Trigonal CaBeSbH from first principles

The starting structure is a calculated one, made by putting other elements into a structure from the Materials Project or the Crystallography Open Database and relaxing it with the learned potential PET-OMat.

The geometry is from r2SCAN (VASP, 520 eV cutoff) under symmetry constraints. Single-point runs followed with the hybrid HSE06 (VASP).

Computing times, on virtual CPUs of a shared Intel Xeon server
Method | k-points | One run
r2SCAN (VASP) | 10×10×8 | not given
r2SCAN (GPAW) | 10×10×8 | 2.3 min on 2 CPUs
LAK (VASP) | 10×10×8 | not given
TASK (VASP) | 10×10×8 | not given
HSE06 (VASP) | 10×10×8 | not given
DD-r2SCANH (VASP) | 6×6×4 | not given
One run is the wall time to compute the 4-atom cell from scratch, at fixed geometry with those k-points, plus any analysis of its bands, orbitals and charges, which differs between methods. HSE06 (VASP) takes its exact exchange from every second k-point along each axis. One run of DD-r2SCANH (VASP) leaves out the run for its permittivity.

Spin-orbit coupling is left out of the gap, though the crystal holds Sb. A mobility here is the drift mobility that phonons alone allow, with no impurities, defects or alloy disorder; a Hall mobility can be 0.6 to 2 times that. It is from the Boltzmann equation at the r2SCAN geometry, with bands fitted to a separate HSE06 run and spin–orbit coupling added. The phonons and couplings are PBEsol's, as the program for them takes no meta-GGA. The phonons are adjusted to match the speeds of sound and zone-centre vibrations of r2SCAN (VASP), and PBEsol's permittivity is lowered by a rule tuned to measured ones. In tests with r2SCAN the mobility was 0.7 to 1.2 times the highest measured one for the purest crystals (Si, Ge, GaAs and InP). Across 33 crystals this ratio was typically 1.3, as it was with PBEsol, and between 0.8 and 5 in four cases out of five. A change of under about 10% can be numerical.

The crystal is trigonal (P3m1). Its primitive cell in fractional coordinates:
a, b, c = 4.126, 4.126, 4.726 Å; α, β, γ = 90°, 90°, 120°
H 0.3333 0.6667 0.0708
Be 0.3333 0.6667 0.3777
Ca 0 0 0.9952
Sb 0.6667 0.3333 0.5211

Band gap (eV): r2SCAN gives 1.59, HSE06 gives 1.86
Formation energy (eV/atom): r2SCAN gives −0.666
Volume per atom (Å³): r2SCAN gives 17.42
Electron mobility at 300 K (mean over directions), in cm²/(V s): r2SCAN gives 92.3

In r2SCAN the gap is indirect; the valence edge is mainly Sb p; the conduction edge is mainly Ca d and Be p.

At 0 K, r2SCAN finds no imaginary vibration at the zone centre.